Sc5Cr2In4 (Pbam)

The starting structure is that of Tm5Pd2In4 (Pbam), with Pd replaced by Cr, and Tm replaced by Sc.

VASP relaxed the atoms and the lattice in PBE, with PBE PAW potentials (Sc_sv, Cr_pv, In_d), a 520 eV cutoff, Gaussian smearing of 0.1 eV and 4×2×8 k-points along the computed cell's own vectors. The spins are collinear and spin–orbit coupling is left out, so no moment has an orbital part. An atom's moment is the part within a sphere round it, so the atoms' moments needn't add up to the cell's. In a test, such moments on V to Ni lay typically 0.2 to 0.4 μB from measured ordered moments. In a test, a search of spin orders like the one below ended with antiparallel spins for three in four known antiferromagnets, and with parallel ones for seven in eight ferromagnets.

Computing times, on virtual CPUs of a shared server
Method | k-points | Work | Runs | Total CPU time
PBE (VASP) | 4×2×8 | 1 cell of 22 atoms, relaxed | 4 | 15 h
A total includes any relaxation, mostly from another method's geometry, and further runs for band edges, spin states, other properties or references, whose cells and meshes can differ.

The PBE formation energy is against the pure elements, each relaxed by the same method, and has no fitted corrections. In a test on known compounds, such values lay typically 0.05 eV per atom from measured enthalpies, and over 0.18 in one case of ten. It doesn't show whether the crystal is stable against other compounds.

The crystal is orthorhombic (Pbam). Its 22-atom cell in JSON:
{"lattice_angstrom": [[7.7576, 0.0, 0.0], [0.0, 17.9824, 0.0], [0.0, 0.0, 3.3464]], "species": ["Sc", "Sc", "Sc", "Sc", "Sc", "Sc", "Sc", "Sc", "Sc", "Sc", "Cr", "Cr", "Cr", "Cr", "In", "In", "In", "In", "In", "In", "In", "In"], "fractional": [[0.5, 0.5, 0.0], [0.0, 0.0, 0.0], [0.745, 0.2825, 0.0], [0.255, 0.7175, 0.0], [0.755, 0.7825, 0.0], [0.245, 0.2175, 0.0], [0.6262, 0.0791, 0.0], [0.3738, 0.9209, 0.0], [0.8738, 0.5791, 0.0], [0.1262, 0.4209, 0.0], [0.5367, 0.194, 0.5], [0.4633, 0.806, 0.5], [0.9633, 0.694, 0.5], [0.0367, 0.306, 0.5], [0.7042, 0.9304, 0.5], [0.2958, 0.0696, 0.5], [0.7958, 0.4304, 0.5], [0.2042, 0.5696, 0.5], [0.5812, 0.6522, 0.5], [0.4188, 0.3478, 0.5], [0.9188, 0.1522, 0.5], [0.0812, 0.8478, 0.5]]}

Spin moments in μB, in the same order of atoms:
PBE: 0.13 0.13 −0.03 −0.03 −0.03 −0.03 −0.06 −0.06 −0.06 −0.06 2.87 2.87 2.87 2.87 −0.01 −0.01 −0.01 −0.01 −0.02 −0.02 −0.02 −0.02

Net spin moment of the 22-atom cell: PBE gives 12.26 μB
Formation energy: PBE gives −0.184 eV/atom
Volume: PBE gives 21.22 Å³ per atom

In PBE the state given has parallel spins, and no gap or one of under 0.1 eV. Its spins started with sizes of 3 μB on Cr. The crystal was first relaxed from a start with parallel spins, and two other patterns of signs were then tried at that geometry. The first state is the one given. The nearest other had antiparallel spins that cancel, and lay 13 meV per atom of Cr above it. An order that wasn't tried may lie lower. The relaxation kept the symmetry of the atoms and their starting spins. Any distortions of under 0.02 Å were then averaged out.